Crystal record: Fe4Hf3Si6 (I4/mmm)

The starting structure is that of Zr3Cu4Si6 (I4/mmm), with Cu replaced by Fe, and Zr replaced by Hf.

VASP relaxed the atoms and the lattice in PBE, with PBE PAW potentials (Si, Fe_pv, Hf_pv), a 520 eV cutoff, Gaussian smearing of 0.1 eV and 7×7×7 k-points along the computed cell's own vectors. The spins are collinear and spin–orbit coupling is left out, so no moment has an orbital part. An atom's moment is the part within a sphere round it, so the atoms' moments needn't add up to the cell's. In a test, a search of spin orders like the one below ended with antiparallel spins for three in four known antiferromagnets, and with parallel ones for seven in eight ferromagnets.

Computing times, on virtual CPUs of a shared Intel Xeon server
Method | k-points | Work | Runs | Total CPU time
PBE (VASP) | 7×7×7 | 1 cell of 13 atoms, relaxed | 6 | 2.8 h
A total includes any relaxation, mostly from another method's geometry, and further runs for band edges, spin states, other properties or references, whose cells and meshes can differ.

The PBE formation energy is against the pure elements, each relaxed by the same method, and has no fitted corrections. In a test on known compounds, such values lay typically 0.05 eV per atom from measured enthalpies, and over 0.18 in one case of ten. It doesn't show whether the crystal is stable against other compounds.

The crystal is tetragonal, I4/mmm (No. 139), with a = 3.779 Å, c = 26.380 Å. These and the sites are of the conventional cell, and the computed one has 13 atoms.

Element | Site | Position | Spin moment in PBE (μB)
Si | 4d | 0, 1/2, 1/4 | 0.00
Si | 4e | 0, 0, 0.4555 | 0.00
Si | 4e | 0, 0, 0.1368 | 0.00
Fe | 8g | 0, 1/2, 0.0891 | 0.00
Hf | 2a | 0, 0, 0 | 0.00
Hf | 4e | 0, 0, 0.3311 | 0.00

Property | Method and value
Net spin moment of the 13-atom cell | PBE gives 0.02 μB
Formation energy | PBE gives −0.566 eV/atom
Volume | PBE gives 14.49 Å³ per atom

In PBE the state given has no atom with a moment of 0.1 μB or more, and no gap or one of under 0.1 eV. Its spins started with sizes of 3 μB on Fe. The crystal was first relaxed from a start with parallel spins, and two other patterns of signs were then tried at that geometry. The first state is the one given. The nearest other had antiparallel spins that cancel, and lay within 1 meV per atom of Fe of it, above or below. So small a difference leaves the true order open. The relaxation kept the symmetry of the atoms and their starting spins. Any distortions of under 0.02 Å were then averaged out.